Relaxed structures: BiSb3SeTe5

In BiSb3SeTe5, one Te atom in 15 (site 2 of 5) was replaced by P or I. All runs used one cell of 30 atoms, in which the atoms and the lattice relaxed.

P substituting for Te (site 2 of 5) in BiSb3SeTe5 (Cm), 1 in 15, relaxed in PBE+D3(BJ) (VASP) (doubtful):
30
Lattice="-6.3269 -3.6476 0.005 -6.3314 3.6554 0.01 2.1335 -1.2318 -19.7225" pbc="T T T"
Sb -8.411 -0.012 -17.784
Sb -4.19 -0.013 -17.789
Sb 0.025 -0.014 -17.797
Te -4.188 -2.451 -16.054
Te -6.298 1.205 -16.049
Te -2.073 1.197 -16.041
Te -6.324 -1.211 -13.404
Te -2.108 -1.221 -13.409
Te -4.21 2.43 -13.418
Bi -8.428 -0.004 -11.556
Bi -4.206 -0.003 -11.561
Bi 0.014 -0.008 -11.545
Se -4.213 -2.441 -9.74
Se -6.319 1.221 -9.735
Se -2.088 1.206 -9.745
Sb -6.318 -1.424 -7.88
Sb -1.922 -1.119 -7.885
Sb -4.394 2.537 -7.884
P 0.014 -0.008 -6.459
Te -8.424 0 -6.255
Te -4.207 -0.007 -6.26
Te -4.259 -2.449 -3.813
Te -2.088 1.205 -3.812
Te -6.336 1.266 -3.808
Sb -6.328 -1.197 -2.067
Sb -2.123 -1.224 -2.072
Sb -4.212 2.432 -2.056
Te -4.222 -0.003 -0.051
Te 0.002 -0.001 -0.082
Te -8.435 0.01 -0.046

I substituting for Te (site 2 of 5) in BiSb3SeTe5 (Cm), 1 in 15, relaxed in PBE+D3(BJ) (VASP):
30
Lattice="-6.4743 -3.6785 -0.0111 -6.5258 3.7677 -0.0221 2.1236 -1.2261 -19.4718" pbc="T T T"
Te -6.545 -1.165 -19.47
Te -2.212 -1.196 -19.459
Te -4.402 2.541 -19.467
Sb -8.71 0.083 -17.566
Sb -4.375 0.056 -17.555
Sb -0.041 0.024 -17.529
Te -4.359 -2.424 -15.85
Te -6.555 1.309 -15.861
Te -2.222 1.283 -15.845
Te -6.513 -1.189 -13.293
Te -2.176 -1.211 -13.282
Te -4.368 2.522 -13.295
Bi -0.037 0.021 -11.557
Bi -4.358 0.049 -11.519
Bi -8.695 0.071 -11.531
Se -4.305 -2.425 -9.665
Se -6.527 1.262 -9.676
Se -2.213 1.277 -9.676
Sb -2.323 -1.304 -8.057
Sb -6.506 -1.015 -8.068
Sb -4.222 2.437 -8.054
I -0.043 0.025 -6.293
Te -8.702 0.078 -6.309
Te -4.367 0.051 -6.298
Te -4.313 -2.44 -3.603
Te -6.517 1.277 -3.614
Te -2.199 1.269 -3.596
Sb -6.506 -1.186 -1.924
Sb -2.174 -1.219 -1.913
Sb -4.367 2.522 -1.913
